Computed properties of Ag3Pt2Cu3 (C2/m)

This crystal was built from Pt5Cu3 (R-3m) by replacing 60% of the Pt by Ag in an ordered pattern.

VASP relaxed the cell in r2SCAN, with PBE PAW potentials (Cu, Ag, Pt), a 500 eV cutoff, Gaussian smearing of 0.1 eV. A copy was also relaxed with PBEsol (GPAW), the machine-learned potential PET-OMat-S and BEEF-vdW (VASP).

Computing times, on virtual CPUs of a shared Intel Xeon server
Method | k-points | One run
r2SCAN (VASP) | 9×9×9 | not given
r2SCAN (GPAW) | 9×9×9 | 11 min on 8 CPUs
PBEsol (GPAW) | 9×9×9 | 3.2 min on 8 CPUs
BEEF-vdW (VASP) | 9×9×9 | not given
PET-OMat-S | n/a | under 1 s on 1 CPU
One run is the wall time to compute the 8-atom cell from scratch, at fixed geometry with those k-points, plus any analysis of its bands, orbitals and charges, which differs between methods.

BEEF-vdW is a GGA with nonlocal correlation for dispersion forces, fitted with surface chemistry in mind. The density of states is a broadened average over interpolated bands, and can be 20% or more from the value at the Fermi level itself.

Property | r2SCAN | PBEsol | PET-OMat-S | BEEF-vdW
Formation energy (eV/atom) | 0.019 | 0.029 | 0.019 | 0.022
Volume per atom (Å³) | 14.78 | 14.45 | 15.09 | 15.66
Bulk modulus (GPa) | n/a | n/a | 139 | n/a
Density of states within 0.4 eV of E_F (states/eV per atom) | 0.33 | 0.37 | n/a | 0.36

It has no band gap in r2SCAN.

At 0 K, PET-OMat-S finds no imaginary vibration in a supercell of 64 atoms. Its r2SCAN energy of mixing from Pt5Cu3 and Ag5Cu3 in the R-3m structure is +12 meV/atom.

The crystal is monoclinic (C2/m). Its primitive cell in POSCAR format:
Ag3Pt2Cu3
1.0
2.7962 1.6387 4.3986
-2.7962 1.6387 4.3986
0 -3.1809 4.3639
Cu Ag Pt
3 3 2
Direct
0.5 0.5 0
0 0.5 0.5
0.5 0 0.5
0 0 0
0.5 0.5 0.5
0 0 0.5
0.5 0 0
0 0.5 0